Relaxed structures: Cd4Se3Te

The amount of Sb in Cd4Se3Te was varied, by putting it in place of one Se atom (site 3 of 3) in cells of 32 and 16 atoms. In each cell the atoms and the lattice relaxed.

Sb substituting for Se (site 3 of 3) in Cd4Se3Te (P3m1), 8.33% Sb, spin-polarized, relaxed in r2SCAN (VASP):
{"group": "P3m1", "cell": {"a": 8.833, "c": 14.585}, "sites": [["Cd", "1a", 0, 0, 0.0117], ["Cd", "1a", 0, 0, 0.4908], ["Cd", "1c", "2/3", "1/3", 0.2595], ["Cd", "1c", "2/3", "1/3", 0.7344], ["Cd", "3d", 0.004, 0.502, 0.495], ["Cd", "3d", 0.1671, 0.3342, 0.2517], ["Cd", "3d", 0.1704, 0.3409, 0.7439], ["Cd", "3d", 0.5031, 0.0062, 0.0157], ["Sb", "1a", 0, 0, 0.6787], ["Se", "1a", 0, 0, 0.1942], ["Se", "1c", "2/3", "1/3", 0.4419], ["Se", "3d", 0.0017, 0.5009, 0.6796], ["Se", "3d", 0.168, 0.336, 0.4336], ["Se", "3d", 0.5018, 0.0035, 0.1967], ["Te", "1c", "2/3", "1/3", 0.9314], ["Te", "3d", 0.169, 0.3381, 0.9386]]}

Sb substituting for Se (site 3 of 3) in Cd4Se3Te (P3m1), 8.33% Sb, spin-polarized, relaxed in PBE (VASP):
{"group": "P3m1", "cell": {"a": 8.922, "c": 14.732}, "sites": [["Cd", "1a", 0, 0, 0.0114], ["Cd", "1a", 0, 0, 0.4915], ["Cd", "1c", "2/3", "1/3", 0.2586], ["Cd", "1c", "2/3", "1/3", 0.7353], ["Cd", "3d", 0.0035, 0.5017, 0.4952], ["Cd", "3d", 0.167, 0.3341, 0.2521], ["Cd", "3d", 0.1701, 0.3401, 0.7434], ["Cd", "3d", 0.5027, 0.0054, 0.0154], ["Sb", "1a", 0, 0, 0.679], ["Se", "1a", 0, 0, 0.1939], ["Se", "1c", "2/3", "1/3", 0.4412], ["Se", "3d", 0.0014, 0.5007, 0.6799], ["Se", "3d", 0.168, 0.336, 0.4339], ["Se", "3d", 0.5015, 0.003, 0.1963], ["Te", "1c", "2/3", "1/3", 0.9324], ["Te", "3d", 0.1691, 0.3381, 0.9383]]}
